Relaxed structures: Pd8Sn

Films of Pd8Sn with (110) faces were cut to different thicknesses. Each has the bulk's composition, and bare surfaces. Indices refer to the conventional cell of the ordered crystal (I4/mmm). On the cubic axes of the simpler crystal in which Pd and Sn aren't told apart, (110) is of the type {100}. The in-plane lattice was held at the bulk's, and all atoms relaxed.

Pd8Sn (I4/mmm), relaxed in vdW-DF-C09 (SIESTA):
{"group": "I4/mmm", "cell": {"a": 8.299, "c": 3.942}, "sites": [["Pd", "8h", 0.1684, 0.1684, 0.5], ["Pd", "8i", 0, 0.3354, 0], ["Sn", "2a", 0, 0, 0]]}

The (110) surface of Pd8Sn (I4/mmm), 5.9 Å film, relaxed in r2SCAN (VASP):
9
Lattice="3.9673 0 0 -1.9836 5.9165 0 0 0 16.9302" pbc="T T F"
Pd 0 0 6.511
Pd 1.984 1.947 6.531
Pd 0 3.969 6.531
Sn 1.984 0 8.465
Pd 0 1.989 8.465
Pd 1.984 3.928 8.465
Pd 0 0 10.419
Pd 1.984 1.947 10.399
Pd 0 3.969 10.399

The (110) surface of Pd8Sn (I4/mmm), 5.9 Å film, relaxed in PBEsol (VASP):
9
Lattice="3.93 0 0 -1.965 5.8615 0 0 0 16.9302" pbc="T T F"
Pd 0 0 6.529
Pd 1.965 1.94 6.547
Pd 0 3.922 6.547
Sn 1.965 0 8.465
Pd 0 1.976 8.465
Pd 1.965 3.886 8.465
Pd 0 0 10.401
Pd 1.965 1.94 10.383
Pd 0 3.922 10.383

The (110) surface of Pd8Sn (I4/mmm), 5.9 Å film, relaxed in vdW-DF-C09 (SIESTA):
9
Lattice="3.942 0 0 -1.971 5.8685 0 0 0 16.9302" pbc="T T F"
Pd 0 0 6.507
Pd 1.971 1.952 6.526
Pd 0 3.916 6.526
Sn 1.971 0 8.465
Pd 0 1.983 8.465
Pd 1.971 3.885 8.465
Pd 0 0 10.423
Pd 1.971 1.952 10.405
Pd 0 3.916 10.405

The (110) surface of Pd8Sn (I4/mmm), 11.7 Å film, relaxed in r2SCAN (VASP):
18
Lattice="3.9673 0 0 -1.9836 5.9165 0 0 0 22.7921" pbc="T T F"
Pd 0 0 6.487
Pd 1.984 1.967 6.508
Pd 0 3.95 6.508
Sn 1.984 0 8.418
Pd 0 1.984 8.449
Pd 1.984 3.932 8.449
Pd 0 0 10.408
Pd 1.984 1.969 10.423
Pd 0 3.947 10.423
Pd 1.984 0 12.384
Pd 0 1.969 12.369
Pd 1.984 3.947 12.369
Pd 1.984 1.984 14.343
Pd 0 3.932 14.343
Sn 0 0 14.374
Pd 1.984 0 16.306
Pd 0 1.967 16.284
Pd 1.984 3.95 16.284

The (110) surface of Pd8Sn (I4/mmm), 11.7 Å film, relaxed in PBEsol (VASP):
18
Lattice="3.93 0 0 -1.965 5.8615 0 0 0 22.7921" pbc="T T F"
Pd 0 0 6.532
Pd 1.965 1.955 6.552
Pd 0 3.906 6.552
Sn 1.965 0 8.445
Pd 0 1.973 8.476
Pd 1.965 3.889 8.476
Pd 0 0 10.422
Pd 1.965 1.954 10.434
Pd 0 3.908 10.434
Pd 1.965 0 12.37
Pd 0 1.954 12.358
Pd 1.965 3.908 12.358
Sn 0 0 14.347
Pd 1.965 1.973 14.316
Pd 0 3.889 14.316
Pd 0 1.955 16.24
Pd 1.965 3.906 16.24
Pd 1.965 0 16.26

The (110) surface of Pd8Sn (I4/mmm), 11.7 Å film, relaxed in vdW-DF-C09 (SIESTA):
18
Lattice="3.942 0 0 -1.971 5.8685 0 0 0 22.7921" pbc="T T F"
Pd 0 0 6.506
Pd 1.971 1.965 6.529
Pd 0 3.903 6.529
Sn 1.971 0 8.447
Pd 0 1.98 8.476
Pd 1.971 3.888 8.476
Pd 0 0 10.432
Pd 1.971 1.961 10.438
Pd 0 3.908 10.438
Pd 1.971 0 12.36
Pd 0 1.961 12.355
Pd 1.971 3.908 12.355
Sn 0 0 14.346
Pd 1.971 1.98 14.316
Pd 0 3.888 14.316
Pd 1.971 0 16.286
Pd 0 1.965 16.263
Pd 1.971 3.903 16.263

The (110) surface of Pd8Sn (I4/mmm), 17.6 Å film, relaxed in r2SCAN (VASP):
27
Lattice="3.9673 0 0 -1.9836 5.9165 0 0 0 28.6541" pbc="T T F"
Pd 0 0 6.454
Pd 1.984 1.962 6.476
Pd 0 3.955 6.476
Sn 1.984 0 8.395
Pd 0 1.984 8.416
Pd 1.984 3.933 8.416
Pd 0 0 10.381
Pd 1.984 1.974 10.391
Pd 0 3.942 10.391
Pd 1.984 0 12.349
Pd 0 1.975 12.349
Pd 1.984 3.942 12.349
Sn 0 0 14.327
Pd 1.984 1.977 14.327
Pd 0 3.939 14.327
Pd 1.984 0 16.306
Pd 0 1.975 16.305
Pd 1.984 3.942 16.305
Pd 0 0 18.273
Pd 1.984 1.974 18.263
Pd 0 3.942 18.263
Pd 0 1.984 20.238
Pd 1.984 3.933 20.238
Sn 1.984 0 20.259
Pd 0 0 22.2
Pd 1.984 1.962 22.178
Pd 0 3.955 22.178

The (110) surface of Pd8Sn (I4/mmm), 17.6 Å film, relaxed in PBEsol (VASP):
27
Lattice="3.93 0 0 -1.965 5.8615 0 0 0 28.6541" pbc="T T F"
Pd 0 0 6.532
Pd 1.965 1.952 6.552
Pd 0 3.91 6.552
Sn 1.965 0 8.452
Pd 0 1.972 8.475
Pd 1.965 3.89 8.475
Pd 0 0 10.425
Pd 1.965 1.96 10.433
Pd 0 3.902 10.433
Pd 1.965 0 12.361
Pd 0 1.96 12.366
Pd 1.965 3.902 12.366
Sn 0 0 14.327
Pd 1.965 1.964 14.327
Pd 0 3.897 14.327
Pd 1.965 0 16.293
Pd 0 1.96 16.288
Pd 1.965 3.902 16.288
Pd 0 0 18.229
Pd 1.965 1.96 18.221
Pd 0 3.902 18.221
Sn 1.965 0 20.202
Pd 0 1.972 20.18
Pd 1.965 3.89 20.18
Pd 0 0 22.122
Pd 1.965 1.952 22.102
Pd 0 3.91 22.102

The (110) surface of Pd8Sn (I4/mmm), 17.6 Å film, relaxed in vdW-DF-C09 (SIESTA):
27
Lattice="3.942 0 0 -1.971 5.8685 0 0 0 28.6541" pbc="T T F"
Pd 0 0 6.498
Pd 1.971 1.962 6.523
Pd 0 3.906 6.523
Sn 1.971 0 8.446
Pd 0 1.98 8.468
Pd 1.971 3.889 8.468
Pd 0 0 10.429
Pd 1.971 1.965 10.431
Pd 0 3.903 10.431
Pd 1.971 0 12.351
Pd 0 1.966 12.358
Pd 1.971 3.903 12.358
Sn 0 0 14.327
Pd 1.971 1.976 14.327
Pd 0 3.893 14.327
Pd 1.971 0 16.303
Pd 0 1.966 16.296
Pd 1.971 3.903 16.296
Pd 0 0 18.225
Pd 1.971 1.965 18.223
Pd 0 3.903 18.223
Sn 1.971 0 20.208
Pd 0 1.98 20.186
Pd 1.971 3.889 20.186
Pd 1.971 1.962 22.131
Pd 0 3.906 22.131
Pd 0 0 22.156
